Magnetic moments of TlMn6VO12 (C2/m)

The starting structure is that of BiMn7O12 (Cm), with the Mn on one of its sites replaced by V, and Bi replaced by Tl.

Method
VASP relaxed the atoms and the lattice in PBE+U, with PBE PAW potentials (O, V_pv, Mn_pv, Tl_d), a 520 eV cutoff, Gaussian smearing of 0.05 eV, U = 3.25 eV on V d, U = 3.9 eV on Mn d and 4×4×4 k-points along the computed cell's own vectors. r2SCAN was run once at that geometry, with no U, from the same starting spins. The spins are collinear and spin–orbit coupling is left out, so no moment has an orbital part. An atom's moment is the part within a sphere round it, so the atoms' moments needn't add up to the cell's. In a test, such moments on V to Ni lay typically 0.2 to 0.4 μB from measured ordered moments. In a test, a search of spin orders like the one below ended with antiparallel spins for three in four known antiferromagnets, and with parallel ones for seven in eight ferromagnets.

Computing times, on virtual CPUs of a shared Intel Xeon server
Method | k-points | Work | Runs | Total CPU time
PBE+U (VASP) | 4×4×4 | 1 cell of 20 atoms, relaxed | 9 | 4.7 h
r2SCAN (VASP) | 4×4×4 | 1 cell of 20 atoms, fixed geometry | 1 | 98 min
A total includes any relaxation, mostly from another method's geometry, and further runs for band edges, spin states, other properties or references, whose cells and meshes can differ.

A machine-learned potential finds that the relaxed structure, once disturbed, distorts and gains about 18 meV per atom or more. In a metal, r2SCAN tends to overstate moments. The PBE+U formation energy is against the pure elements, each relaxed by the same method but with no U on V or Mn. It includes the fitted corrections of Wang et al. (2021) that the Materials Project uses: −0.687 eV for each O, −1.700 eV for each V and −1.668 eV for each Mn. In a test on known compounds, such values lay typically 0.05 eV per atom from measured enthalpies, and over 0.18 in one case of ten. It doesn't show whether the crystal is stable against other compounds.

Results
Property | Method and value
Net spin moment of the 20-atom cell | PBE+U gives 24.19 μB, r2SCAN gives 22.94 μB
Formation energy | PBE+U gives −1.878 eV/atom
Volume | PBE+U gives 10.81 Å³ per atom

In PBE+U the state given has parallel spins, and no gap or one of under 0.1 eV. Its spins started with sizes of 3 μB on V and 5 μB on Mn. The crystal was first relaxed from a start with parallel spins, and two other patterns of signs were then tried at that geometry. The first state is the one given. The nearest other had antiparallel spins that don't cancel, with a net moment of 5.45 μB for this cell, and lay 88 meV per atom of Mn or V above it. An order that wasn't tried may lie lower. The relaxation kept the symmetry of the atoms and their starting spins. Any distortions of under 0.02 Å were then averaged out. The crystal started in the space group Cm and ended in C2/m. r2SCAN reached another spin state than PBE+U did.

Structure
The crystal is monoclinic (C2/m). Its 20-atom cell in JSON:
{"lattice_angstrom": [[5.3765, -3.6806, -0.0326], [5.3765, 3.6806, -0.0326], [-5.3964, 0.0, 5.4965]], "species": ["O", "O", "O", "O", "O", "O", "O", "O", "O", "O", "O", "O", "V", "Mn", "Mn", "Mn", "Mn", "Mn", "Mn", "Tl"], "fractional": [[0.1774, 0.1774, 0.8631], [0.8136, 0.8136, 0.4982], [0.8177, 0.8177, 0.1314], [0.1816, 0.1816, 0.4963], [0.3134, 0.6921, 0.8254], [0.6921, 0.3134, 0.8254], [0.489, 0.8631, 0.6672], [0.8631, 0.489, 0.6672], [0.6817, 0.303, 0.1691], [0.303, 0.6817, 0.1691], [0.5062, 0.1321, 0.3273], [0.1321, 0.5062, 0.3273], [0.9976, 0.9976, 0.4972], [0.4976, 0.4976, 0.9972], [0.4976, 0.4976, 0.4972], [0.4976, 0.9976, 0.9972], [0.9976, 0.4976, 0.9972], [0.4976, 0.9976, 0.4972], [0.9976, 0.4976, 0.4972], [0.9976, 0.9976, 0.9972]]}

Spin moments in μB, in the same order of atoms:
PBE+U: −0.11 −0.10 −0.11 −0.10 −0.14 −0.14 −0.12 −0.12 −0.14 −0.14 −0.12 −0.12 1.89 3.96 3.95 3.90 3.90 3.82 3.82 −0.25
r2SCAN: −0.03 −0.02 −0.03 −0.02 −0.04 −0.04 −0.04 −0.04 −0.04 −0.04 −0.04 −0.04 0.55 3.82 3.82 3.71 3.71 3.61 3.61 −0.19